Relaxed structures: MgZn4S3Se2

In MgZn4S3Se2, every Mg atom was replaced by Be or Pb. Each began in the structure of MgZn4S3Se2, and the atoms and the lattice relaxed within its symmetry.

MgZn4S3Se2 (R3m), relaxed in HSE06 (our DFT code):
{"group": "R3m", "cell": {"a": 3.948, "c": 48.379}, "sites": [["Mg", "3a", 0, 0, 0.6011], ["S", "3a", 0, 0, 0.3487], ["S", "3a", 0, 0, 0.5503], ["S", "3a", 0, 0, 0.9516], ["Se", "3a", 0, 0, 0.1508], ["Se", "3a", 0, 0, 0.7486], ["Zn", "3a", 0, 0, 0.0003], ["Zn", "3a", 0, 0, 0.2018], ["Zn", "3a", 0, 0, 0.3972], ["Zn", "3a", 0, 0, 0.7995]]}

MgZn4S3Se2 (R3m), relaxed in vdW-DF-cx (SIESTA):
{"group": "R3m", "cell": {"a": 3.959, "c": 48.529}, "sites": [["Mg", "3a", 0, 0, 0.3989], ["S", "3a", 0, 0, 0.048], ["S", "3a", 0, 0, 0.4499], ["S", "3a", 0, 0, 0.6514], ["Se", "3a", 0, 0, 0.2514], ["Se", "3a", 0, 0, 0.8492], ["Zn", "3a", 0, 0, 0.2006], ["Zn", "3a", 0, 0, 0.603], ["Zn", "3a", 0, 0, 0.7982], ["Zn", "3a", 0, 0, 0.9993]]}

BeZn4S3Se2 (R3m), relaxed in PBEsol (our DFT code):
{"group": "R3m", "cell": {"a": 3.797, "c": 46.695}, "sites": [["Be", "3a", 0, 0, 0.6004], ["S", "3a", 0, 0, 0.3461], ["S", "3a", 0, 0, 0.5559], ["S", "3a", 0, 0, 0.9463], ["Se", "3a", 0, 0, 0.1542], ["Se", "3a", 0, 0, 0.749], ["Zn", "3a", 0, 0, 0.2061], ["Zn", "3a", 0, 0, 0.3954], ["Zn", "3a", 0, 0, 0.8006], ["Zn", "3a", 0, 0, 0.996]]}

BeZn4S3Se2 (R3m), relaxed in r2SCAN (our DFT code):
{"group": "R3m", "cell": {"a": 3.821, "c": 46.964}, "sites": [["Be", "3a", 0, 0, 0.6002], ["S", "3a", 0, 0, 0.3462], ["S", "3a", 0, 0, 0.5558], ["S", "3a", 0, 0, 0.9465], ["Se", "3a", 0, 0, 0.154], ["Se", "3a", 0, 0, 0.749], ["Zn", "3a", 0, 0, 0.206], ["Zn", "3a", 0, 0, 0.3955], ["Zn", "3a", 0, 0, 0.8007], ["Zn", "3a", 0, 0, 0.9962]]}

PbZn4S3Se2 (R3m), unstable to distortion according to a learned potential, relaxed in PBEsol (our DFT code):
{"group": "R3m", "cell": {"a": 3.922, "c": 51.537}, "sites": [["Pb", "3a", 0, 0, 0.5996], ["S", "3a", 0, 0, 0.3539], ["S", "3a", 0, 0, 0.5405], ["S", "3a", 0, 0, 0.9624], ["Se", "3a", 0, 0, 0.146], ["Se", "3a", 0, 0, 0.749], ["Zn", "3a", 0, 0, 0.0081], ["Zn", "3a", 0, 0, 0.194], ["Zn", "3a", 0, 0, 0.3996], ["Zn", "3a", 0, 0, 0.7969]]}

PbZn4S3Se2 (R3m), unstable to distortion according to a learned potential, relaxed in r2SCAN (our DFT code):
{"group": "R3m", "cell": {"a": 3.946, "c": 51.949}, "sites": [["Pb", "3a", 0, 0, 0.5999], ["S", "3a", 0, 0, 0.354], ["S", "3a", 0, 0, 0.5403], ["S", "3a", 0, 0, 0.9625], ["Se", "3a", 0, 0, 0.1458], ["Se", "3a", 0, 0, 0.7489], ["Zn", "3a", 0, 0, 0.0083], ["Zn", "3a", 0, 0, 0.1938], ["Zn", "3a", 0, 0, 0.3997], ["Zn", "3a", 0, 0, 0.7968]]}

PbZn4S3Se2 (R3m), unstable to distortion according to a learned potential, relaxed in vdW-DF-cx (SIESTA):
{"group": "R3m", "cell": {"a": 3.975, "c": 52.126}, "sites": [["Pb", "3a", 0, 0, 0.5993], ["S", "3a", 0, 0, 0.3537], ["S", "3a", 0, 0, 0.5411], ["S", "3a", 0, 0, 0.9623], ["Se", "3a", 0, 0, 0.1462], ["Se", "3a", 0, 0, 0.7489], ["Zn", "3a", 0, 0, 0.0081], ["Zn", "3a", 0, 0, 0.1943], ["Zn", "3a", 0, 0, 0.3992], ["Zn", "3a", 0, 0, 0.7969]]}
